Trigonal RbAcSeTe from first principles

RbAcSeTe was built from KAcSeTe (R3m) by replacing K by Rb.

r2SCAN: meta-GGA DFT (our DFT code), gave the structure
HSE06: hybrid DFT (VASP), at the r2SCAN geometry
PBEsol: plane-wave DFT (our DFT code), relaxed for itself
PET-OMat-S: machine-learned potential, relaxed for itself

Computing times, on virtual CPUs of a shared AMD EPYC server
Method | k-points | One run
r2SCAN (our DFT code) | 8×8×8 | 1.9 min on 1 CPU
PBEsol (our DFT code) | 8×8×8 | 96 s on 1 CPU
r2SCAN+D3(BJ) (our DFT code) | 8×8×8 | 62 s on 1 CPU
HSE03 (our DFT code) | 4×4×4 | 57 s on 2 CPUs
HSE06 (VASP) | 4×4×4 | not given
PET-OMat-S | n/a | under 1 s on 1 CPU
One run is the wall time to compute the 4-atom cell from scratch, at fixed geometry with those k-points, plus any analysis of its bands, orbitals and charges, which differs between methods.

Spin-orbit coupling is left out of the properties listed below, though the crystal holds Ac and Te.

The crystal is trigonal (R3m). Its primitive cell in fractional coordinates:
a, b, c = 4.735, 4.735, 8.715 Å; α, β, γ = 105.76°, 90°, 60°
Rb 0.9997 0.0006 0.001
Se 0.2389 0.5221 0.2832
Te 0.7647 0.4706 0.706
Ac 0.5087 0.9826 0.4739

Rb has 3 Se at 3.60 and 3 Te at 3.66 Å; Ac has 3 Se at 3.16 and 3 Te at 3.34 Å.

At 0 K, r2SCAN finds no imaginary vibration at the zone centre.

Property | Method and value
Band gap (eV) | r2SCAN gives 2.41, HSE06 gives 2.77, PBEsol gives 1.90
Formation energy (eV/atom) | r2SCAN gives −1.935, PBEsol gives −1.608, PET-OMat-S gives −1.644
Volume per atom (Å³) | r2SCAN gives 40.16, PBEsol gives 38.52, PET-OMat-S gives 40.62
Mean static permittivity | r2SCAN gives 10.8, PBEsol gives 11.9
Bulk modulus (GPa) | PBEsol gives 28, PET-OMat-S gives 25
Harmonic-mean electron mass (m_e) | r2SCAN gives 0.542
Harmonic-mean hole mass (m_e) | r2SCAN gives 0.62
Long-wavelength refractive index | r2SCAN gives 2.19, PBEsol gives 2.35
Shear modulus (GPa) | PBEsol gives 16, PET-OMat-S gives 15
Debye temperature from elasticity (K) | PBEsol gives 165, PET-OMat-S gives 160

In r2SCAN the gap is indirect; the valence edge is mainly Te p; the conduction edge is mainly Ac d.